Computed properties of Co8B3C (P422)

Co8B3C was built from Co2B (I4/mcm) by replacing 25% of the B by C in an ordered pattern.

Our DFT code relaxed the cell in r2SCAN, with our DFT code's soft PAW datasets, plane waves to 500 eV, Gaussian smearing of 0.1 eV. That geometry also served for PBEsol+SOC (VASP). A copy was also relaxed with PBEsol (our DFT code).

Computing times, on virtual CPUs of a shared AMD EPYC server
Method | k-points | One run
r2SCAN (our DFT code) | 7×6×6 | 2.1 min on 1 CPU
PBEsol (our DFT code) | 7×6×6 | 95 s on 1 CPU
PBEsol+SOC (VASP) | 7×6×6 | not given
r2SCAN (our DFT code, second run) | 7×6×6 | 67 s on 1 CPU
PBEsol+DMFT (w2dynamics) | 10×8×8 | not given
One run is the wall time to compute the 12-atom cell from scratch, at fixed geometry with those k-points, plus any analysis of its bands, orbitals and charges, which differs between methods. DMFT's k-points and times are for primitive cells, which can have fewer atoms, and one run covers its bands and all the iterations of its loop.

r2SCAN tends to overstate a metal's moments. The formation energy's elemental references include diamond-cubic C. Bulk Co8B3C was computed with parallel spins. At its relaxed geometry under PBEsol, the lower of two antiparallel starts ends about 20 meV per magnetic atom higher, and no other order was tried. That test may not hold for r2SCAN, which finds much larger moments.

Formation energy (eV/atom): r2SCAN gives −0.024, PBEsol gives −0.142
Spin moment per atom (μB): r2SCAN gives 0.88, PBEsol gives 0.59, PBEsol+SOC gives 0.64
Volume per atom (Å³): r2SCAN gives 8.55, PBEsol gives 8.31
Bulk modulus (GPa): PBEsol gives 291

It has no band gap in r2SCAN, and the states at the Fermi level are mainly Co d. Dynamical mean-field theory (PBEsol+DMFT in w2dynamics; U = 7.3 eV and J = 0.88 eV on Co d) describes the paramagnet at 600 K. Such results depend on U and J. The paramagnet is a Fermi liquid. It has a mass enhancement of 1.7 and no large unscreened d moment.

At 0 K, r2SCAN finds it unstable, with imaginary vibration at the zone centre (down to 40i cm⁻¹).

{"space_group": "P422 (No. 89)", "abc_angstrom": [4.874, 4.874, 4.317], "angles": [90, 90, 90], "sites": [["C", "1b", 0, 0, 0.5], ["B", "1c", 0.5, 0.5, 0], ["B", "1a", 0, 0, 0], ["B", "1d", 0.5, 0.5, 0.5], ["Co", "8p", 0.3263, 0.1694, 0.252]]}